Orthorhombic CsUAuS3 from first principles

CsUAuS3 was derived from CsUAuSe3 (Cmcm) by replacing Se by S.

Method
We optimised the atoms and lattice with plane-wave PBEsol in our DFT code, keeping the symmetry. We then ran PBEsol+SOC (VASP) on the result.

Computing times, on virtual CPUs of a shared AMD EPYC server
Method | k-points | One run
PBEsol (our DFT code) | 8×8×3 | 60 s on 6 CPUs
PBEsol+SOC (VASP) | 8×8×3 | not given
TM (VASP) | 8×8×3 | not given
r2SCAN (VASP) | 8×8×3 | not given
HSE06 (VASP) | 5×5×2 | not given
One run is the wall time to compute the 12-atom cell from scratch, at fixed geometry with those k-points, plus any analysis of its bands, orbitals and charges, which differs between methods.

The formation energy's elemental references include the S8 molecule. In compounds of U, Np and Pu the orbital moment opposes the spin and is usually the larger, so a spin moment doesn't compare with a measured moment. Several 5f metals to which DFT gives moments, such as δ-Pu and UAl2, really have no magnetic order. Spin-orbit coupling is strong in a 5f shell, and a method leaves it out unless its name or settings say otherwise. PBEsol: Without a Hubbard U, the 5f levels lie too near the Fermi level, and PBEsol's volumes for magnetic 5f compounds are typically 4 to 5% below the measured ones. PBEsol+SOC: Without a Hubbard U, the 5f levels lie too near the Fermi level. Bulk CsUAuS3 was computed with parallel spins. At its relaxed geometry under PBEsol, the lower of two antiparallel starts ends within 15 meV per magnetic atom, so the true order is left open.

Properties
Method | Formation energy (eV/atom) | Spin moment per atom (μB) | Volume per atom (Å³)
PBEsol | −1.104 | 0.33 | 26.01
PBEsol+SOC | n/a | 0.28 | n/a

It has no band gap in PBEsol, and the states at the Fermi level are mainly U f. The machine-learned potential PET-OMat-S disagrees on the volume per atom, giving 28.16 Å³. The hybrid HSE06 in our DFT code has no result, as its electronic state failed the program's own checks.

Stability
At 0 K, the machine-learned potential PET-OMat-S finds no imaginary vibration in a supercell of 24 atoms.

Structure
The crystal is orthorhombic (Cmcm). Its primitive cell in extended XYZ format, in Å:
12
Lattice="-4.0137 0 0 -2.0068 7.6355 0 0 0 -10.1845" pbc="T T T"
S -4.014 0.85 -2.546
S -2.007 6.785 -7.638
S -4.014 5.854 -0.378
S -2.007 1.781 -9.807
S -4.014 5.854 -4.715
S -2.007 1.781 -5.47
Cs -2.007 3.679 -2.546
Cs -4.014 3.956 -7.638
Au -4.014 6.892 -2.546
Au -2.007 0.743 -7.638
U 0 0 0
U 0 0 -5.092